Relaxed structures: Al2InGaO6

In Al2InGaO6 at 6 GPa, every O atom was replaced by S or Se. Each began in the structure of Al2InGaO6, and the atoms and the lattice relaxed at 6 GPa within its symmetry.

Al2InGaO6 (R3), at 6 GPa, relaxed in r2SCAN+rVV10 (VASP):
{"group": "R3", "cell": {"a": 4.982, "c": 13.233}, "sites": [["Al", "3a", 0, 0, 0.6453], ["Al", "3a", 0, 0, 0.8517], ["Ga", "3a", 0, 0, 0.1497], ["In", "3a", 0, 0, 0.3646], ["O", "9b", 0.0033, 0.3439, 0.9127], ["O", "9b", 0.0353, 0.7375, 0.7502]]}

Al2InGaO6 (R3), at 6 GPa, relaxed in PBE+D3(BJ) (SIESTA):
{"group": "R3", "cell": {"a": 5.045, "c": 13.28}, "sites": [["Al", "3a", 0, 0, 0.1471], ["Al", "3a", 0, 0, 0.356], ["Ga", "3a", 0, 0, 0.8509], ["In", "3a", 0, 0, 0.6332], ["O", "9b", 0.0105, 0.3361, 0.4208], ["O", "9b", 0.0732, 0.7032, 0.9168]]}

Al2InGaS6 (R3), at 6 GPa, relaxed in PBEsol (Quantum ESPRESSO):
{"group": "R3", "cell": {"a": 6.086, "c": 16.31}, "sites": [["Al", "3a", 0, 0, 0.1498], ["Al", "3a", 0, 0, 0.3532], ["Ga", "3a", 0, 0, 0.848], ["In", "3a", 0, 0, 0.6413], ["S", "9b", 0.0196, 0.3489, 0.4195], ["S", "9b", 0.0563, 0.6913, 0.9164]]}

Al2InGaS6 (R3), at 6 GPa, relaxed in r2SCAN+rVV10 (VASP):
{"group": "R3", "cell": {"a": 6.093, "c": 16.37}, "sites": [["Al", "3a", 0, 0, 0.1504], ["Al", "3a", 0, 0, 0.3528], ["Ga", "3a", 0, 0, 0.8475], ["In", "3a", 0, 0, 0.6421], ["S", "9b", 0.0175, 0.3468, 0.4195], ["S", "9b", 0.0547, 0.6911, 0.9162]]}

Al2InGaSe6 (R3), at 6 GPa, relaxed in PBEsol (Quantum ESPRESSO):
{"group": "R3", "cell": {"a": 6.408, "c": 17.158}, "sites": [["Al", "3a", 0, 0, 0.6466], ["Al", "3a", 0, 0, 0.8498], ["Ga", "3a", 0, 0, 0.1529], ["In", "3a", 0, 0, 0.3582], ["Se", "9b", 0.0029, 0.3157, 0.2475], ["Se", "9b", 0.0241, 0.7213, 0.75]]}

Al2InGaSe6 (R3), at 6 GPa, relaxed in r2SCAN+rVV10 (VASP):
{"group": "R3", "cell": {"a": 6.414, "c": 17.229}, "sites": [["Al", "3a", 0, 0, 0.6471], ["Al", "3a", 0, 0, 0.8495], ["Ga", "3a", 0, 0, 0.1527], ["In", "3a", 0, 0, 0.3572], ["Se", "9b", 0.0032, 0.3177, 0.2475], ["Se", "9b", 0.0231, 0.7194, 0.7503]]}

Al2InGaSe6 (R3), at 6 GPa, relaxed in PBE+D3(BJ) (SIESTA):
{"group": "R3", "cell": {"a": 6.459, "c": 17.248}, "sites": [["Al", "3a", 0, 0, 0.6469], ["Al", "3a", 0, 0, 0.8493], ["Ga", "3a", 0, 0, 0.1537], ["In", "3a", 0, 0, 0.3577], ["Se", "9b", 0.0026, 0.3188, 0.2477], ["Se", "9b", 0.024, 0.7203, 0.7498]]}
